Monoclinic Cu2ZnSi2 from first principles

This crystal was modelled from Pd2ZnSi2 (C2/m) by replacing Pd by Ag, then replacing Ag by Cu.

Method
Structure relaxed by r2SCAN in our DFT code. Also run on that structure: RPA@r2SCAN (VASP). Relaxed separately: the hybrid HSE06 (our DFT code) and PBEsol (our DFT code).

Computing times, on virtual CPUs of a shared AMD EPYC server
Method | k-points | One run
r2SCAN (our DFT code) | 8×8×8 | 52 s on 1 CPU
PBEsol (our DFT code) | 8×8×8 | 33 s on 1 CPU
revTPSS (VASP) | 8×8×8 | not given
HSE06 (our DFT code) | 7×7×7 | 67 s on 2 CPUs
RPA@r2SCAN (VASP) | n/a | not given
One run is the wall time to compute the 5-atom cell from scratch, at fixed geometry with those k-points, plus any analysis of its bands, orbitals and charges, which differs between methods. The RPA's time for a cell covers about twenty starts of its program, on the primitive cell and several k-meshes, which count as one run.

r2SCAN: This metal's shear constants change too much with the k-mesh or smearing to give. The RPA's numerical error is about 5 meV per atom in a crystal with a clear gap and 15 in one without, or at times three times that, so it doesn't resolve smaller differences. HSE06 tends to make a metal's bands too wide and its moments too large, so a GGA is often nearer to measurement. The density of states is a broadened average over interpolated bands, and can be 20% or more from the value at the Fermi level itself.

Structure
data_Cu2ZnSi2
_symmetry_space_group_name_H-M 'C2/m'
_symmetry_Int_Tables_number 12
_cell_length_a 5.12
_cell_length_b 6.411
_cell_length_c 4.585
_cell_angle_alpha 90
_cell_angle_beta 104.59
_cell_angle_gamma 90
loop_
_atom_site_label
_atom_site_fract_x
_atom_site_fract_y
_atom_site_fract_z
Si1 0.3939 0 0.2434
Zn1 0 0 0.5
Cu1 0 0.1972 0

Properties
Property | r2SCAN | HSE06 | PBEsol | RPA@r2SCAN
Formation energy (eV/atom) | 0.105 | 0.119 | 0.049 | 0.135
Volume per atom (Å³) | 14.56 | 14.88 | 14.36 | n/a
Bulk modulus (GPa) | 112 | n/a | 115 | n/a
Density of states at E_F (states/eV per atom) | 0.28 | 0.23 | 0.29 | n/a
Highest phonon at Γ (cm⁻¹) | n/a | n/a | 456 | n/a

It has no band gap in r2SCAN. It has none in HSE06 either. The machine-learned potential SevenNet-0 has no result, as it relaxes the parent to another structure.

Stability
At 0 K, PBEsol finds no imaginary vibration at the zone centre. In r2SCAN it is unstable against its elements.